Relaxed structures: KLaRu2O6

Shear strain was applied to KLaRu2O6 between [110] and [001]. The strain is the decrease of the right angle between them, in hundredths of a radian. Only the atoms relaxed in the strained cells.

KLaRu2O6 (P4/mmm), +1.2% shear strain between [110] and [001], spin-polarized, relaxed in PBEsol (VASP):
{"group": "C2/m", "cell": {"a": 5.586, "b": 5.585, "c": 7.64, "beta": 90.69}, "sites": [["K", "2a", 0, 0, 0], ["La", "2c", 0, 0, 0.5], ["O", "2b", 0, 0.5, 0], ["O", "2d", 0, 0.5, 0.5], ["O", "8j", 0.2485, 0.2498, 0.279], ["Ru", "4i", 0.0015, 0.5, 0.7565]]}

KLaRu2O6 (P4/mmm), +2.4% shear strain between [110] and [001], spin-polarized, relaxed in PBEsol (VASP):
{"group": "C2/m", "cell": {"a": 5.586, "b": 5.585, "c": 7.64, "beta": 91.38}, "sites": [["K", "2a", 0, 0, 0], ["La", "2c", 0, 0, 0.5], ["O", "2b", 0, 0.5, 0], ["O", "2d", 0, 0.5, 0.5], ["O", "8j", 0.247, 0.2497, 0.279], ["Ru", "4i", 0.0029, 0.5, 0.7565]]}

KLaRu2O6 (P4/mmm), +3.6% shear strain between [110] and [001], spin-polarized, relaxed in PBEsol (VASP):
{"group": "C2/m", "cell": {"a": 5.586, "b": 5.585, "c": 7.641, "beta": 92.06}, "sites": [["K", "2a", 0, 0, 0], ["La", "2c", 0, 0, 0.5], ["O", "2b", 0, 0.5, 0], ["O", "2d", 0, 0.5, 0.5], ["O", "8j", 0.2456, 0.2495, 0.279], ["Ru", "4i", 0.0044, 0.5, 0.7565]]}
